Relaxed structures: Hf5Ge3

In Hf5Ge3, one Hf atom in 20 (15-fold site) was replaced by Ti, Zr or Ta. All runs used one cell of 32 atoms, in which the atoms and the lattice relaxed.

Ti substituting for Hf (15-fold site) in Hf5Ge3 (P63/mcm), 1 in 20, relaxed in r2SCAN:
{"group": "Amm2", "cell": {"a": 11.058, "b": 13.699, "c": 7.967}, "sites": [["Ge", "2a", 0, 0, 0.6093], ["Ge", "2b", 0.5, 0, 0.61], ["Ge", "4c", 0.2478, 0, 0.3889], ["Ge", "4d", 0, 0.1904, 0.1954], ["Ge", "4e", 0.5, 0.1947, 0.1943], ["Ge", "8f", 0.2502, 0.1949, 0.8049], ["Hf", "2b", 0.5, 0, 0.2535], ["Hf", "4c", 0.2499, 0, 0.7457], ["Hf", "4d", 0, 0.126, 0.8733], ["Hf", "4e", 0.5, 0.1259, 0.8737], ["Hf", "8f", 0.1245, 0.1673, 0.5005], ["Hf", "8f", 0.2493, 0.1251, 0.125], ["Hf", "8f", 0.3747, 0.1667, 0.4995], ["Ti", "2a", 0, 0, 0.2652]]}

Ti substituting for Hf (15-fold site) in Hf5Ge3 (P63/mcm), 1 in 20, relaxed in PBEsol:
{"group": "Amm2", "cell": {"a": 10.969, "b": 13.61, "c": 7.918}, "sites": [["Ge", "2a", 0, 0, 0.6091], ["Ge", "2b", 0.5, 0, 0.6079], ["Ge", "4c", 0.2526, 0, 0.3898], ["Ge", "4d", 0, 0.1953, 0.1948], ["Ge", "4e", 0.5, 0.1906, 0.196], ["Ge", "8f", 0.2498, 0.1954, 0.8044], ["Hf", "2a", 0, 0, 0.2527], ["Hf", "4c", 0.25, 0, 0.7465], ["Hf", "4d", 0, 0.1254, 0.8742], ["Hf", "4e", 0.5, 0.1254, 0.8737], ["Hf", "8f", 0.1253, 0.1667, 0.4994], ["Hf", "8f", 0.2508, 0.1246, 0.1245], ["Hf", "8f", 0.3755, 0.1674, 0.5007], ["Ti", "2b", 0.5, 0, 0.2645]]}

Zr substituting for Hf (15-fold site) in Hf5Ge3 (P63/mcm), 1 in 20, relaxed in r2SCAN:
{"group": "Amm2", "cell": {"a": 11.077, "b": 13.804, "c": 7.955}, "sites": [["Ge", "2a", 0, 0, 0.6109], ["Ge", "2b", 0.5, 0, 0.6119], ["Ge", "4c", 0.2492, 0, 0.3892], ["Ge", "4d", 0, 0.1946, 0.1947], ["Ge", "4e", 0.5, 0.1954, 0.1944], ["Ge", "8f", 0.2501, 0.1946, 0.8054], ["Hf", "2a", 0, 0, 0.2525], ["Hf", "4c", 0.25, 0, 0.7481], ["Hf", "4d", 0, 0.1265, 0.8735], ["Hf", "4e", 0.5, 0.1269, 0.8733], ["Hf", "8f", 0.1249, 0.1667, 0.5002], ["Hf", "8f", 0.2493, 0.1268, 0.1264], ["Hf", "8f", 0.3749, 0.1664, 0.4998], ["Zr", "2b", 0.5, 0, 0.2513]]}

Zr substituting for Hf (15-fold site) in Hf5Ge3 (P63/mcm), 1 in 20, relaxed in PBEsol:
{"group": "Amm2", "cell": {"a": 10.987, "b": 13.713, "c": 7.905}, "sites": [["Ge", "2a", 0, 0, 0.6099], ["Ge", "2b", 0.5, 0, 0.6106], ["Ge", "4c", 0.2494, 0, 0.3902], ["Ge", "4d", 0, 0.1951, 0.1952], ["Ge", "4e", 0.5, 0.1957, 0.1949], ["Ge", "8f", 0.2501, 0.1951, 0.8049], ["Hf", "2a", 0, 0, 0.2515], ["Hf", "4c", 0.2501, 0, 0.7491], ["Hf", "4d", 0, 0.126, 0.874], ["Hf", "4e", 0.5, 0.1263, 0.8738], ["Hf", "8f", 0.1249, 0.1667, 0.5001], ["Hf", "8f", 0.2494, 0.1263, 0.1259], ["Hf", "8f", 0.3749, 0.1665, 0.4998], ["Zr", "2b", 0.5, 0, 0.2507]]}

Ta substituting for Hf (15-fold site) in Hf5Ge3 (P63/mcm), 1 in 20, relaxed in r2SCAN:
{"group": "Amm2", "cell": {"a": 11.041, "b": 13.678, "c": 7.982}, "sites": [["Ge", "2a", 0, 0, 0.6098], ["Ge", "2b", 0.5, 0, 0.6122], ["Ge", "4c", 0.2532, 0, 0.3892], ["Ge", "4d", 0, 0.1945, 0.1936], ["Ge", "4e", 0.5, 0.1923, 0.1959], ["Ge", "8f", 0.2499, 0.195, 0.8048], ["Hf", "2a", 0, 0, 0.2536], ["Hf", "4c", 0.249, 0, 0.7441], ["Hf", "4d", 0, 0.1259, 0.8732], ["Hf", "4e", 0.5, 0.1255, 0.8753], ["Hf", "8f", 0.1254, 0.1668, 0.499], ["Hf", "8f", 0.2523, 0.1245, 0.1244], ["Hf", "8f", 0.3757, 0.167, 0.5004], ["Ta", "2b", 0.5, 0, 0.2676]]}

Ta substituting for Hf (15-fold site) in Hf5Ge3 (P63/mcm), 1 in 20, relaxed in PBEsol:
{"group": "Amm2", "cell": {"a": 10.955, "b": 13.591, "c": 7.933}, "sites": [["Ge", "2a", 0, 0, 0.6112], ["Ge", "2b", 0.5, 0, 0.6089], ["Ge", "4c", 0.2469, 0, 0.3899], ["Ge", "4d", 0, 0.1927, 0.1965], ["Ge", "4e", 0.5, 0.1951, 0.1941], ["Ge", "8f", 0.2501, 0.1955, 0.8042], ["Hf", "2b", 0.5, 0, 0.2528], ["Hf", "4c", 0.251, 0, 0.7448], ["Hf", "4d", 0, 0.1248, 0.876], ["Hf", "4e", 0.5, 0.1254, 0.8739], ["Hf", "8f", 0.1244, 0.1671, 0.5005], ["Hf", "8f", 0.2477, 0.124, 0.1238], ["Hf", "8f", 0.3746, 0.1668, 0.499], ["Ta", "2a", 0, 0, 0.2667]]}
